Computed properties of La4TeSe2S5 (P1)

La4TeSe2S5 was built from LaSe2 (P21/c) by replacing 62.5% of the Se by S in an ordered pattern, then replacing 33.3% of the Se by Te in an ordered pattern.

Method
We optimised the atoms and lattice with plane-wave r2SCAN in VASP. We then ran the hybrid HSE06 (VASP) on the result.

Computing times, on virtual CPUs of a shared Intel Xeon server
Method | k-points | One run
r2SCAN (VASP) | 4×7×4 | 4.8 min on 16 CPUs
HSE06 (VASP) | 2×4×2 | 9.5 min on 16 CPUs
One run is the wall time to compute the 12-atom cell from scratch, at fixed geometry with those k-points, plus any analysis of its bands, orbitals and charges, which differs between methods.

Spin-orbit coupling is left out of the properties listed below, though the crystal holds Te. The formation energy's elemental references include the S8 molecule.

Structure
data_La4TeSe2S5
_symmetry_space_group_name_H-M 'P1'
_symmetry_Int_Tables_number 1
_cell_length_a 4.245
_cell_length_b 8.459
_cell_length_c 8.474
_cell_angle_alpha 90.27
_cell_angle_beta 90.77
_cell_angle_gamma 90.07
loop_
_atom_site_label
_atom_site_fract_x
_atom_site_fract_y
_atom_site_fract_z
S1 0.7379 0.1214 0.1346
S2 0.2608 0.8749 0.8634
Te1 0.2449 0.3764 0.8695
S3 0.7729 0.6342 0.1343
Se1 0.6718 0.3919 0.5
S4 0.358 0.6127 0.4985
S5 0.1467 0.106 0.5038
Se2 0.8313 0.8857 0.4905
La1 0.1859 0.3691 0.2396
La2 0.7744 0.6446 0.7777
La3 0.7242 0.1123 0.7753
La4 0.2912 0.8707 0.2128

Stability
At 0 K, the machine-learned potential PET-OMAD-S finds no imaginary vibration in a supercell of 24 atoms. Its r2SCAN energy of mixing from La4Se3S5 and La4Te3S5 in the P1 structure is +32 meV/atom.

Properties
Method | Band gap (eV) | Formation energy (eV/atom) | Volume per atom (Å³)
r2SCAN | 0.83 | −2.009 | 25.36
HSE06 | 1.16 | n/a | n/a

In r2SCAN the gap is indirect; the valence edge is mainly Se p and S p; the conduction edge is mainly La d. PBEsol in the program VASP disagrees on the band gap, giving 0.24 eV. GAM in the program VASP disagrees on the formation energy, giving −1.413 eV/atom. r2SCAN in the program GPAW has no result, as it didn't converge within the allowed steps.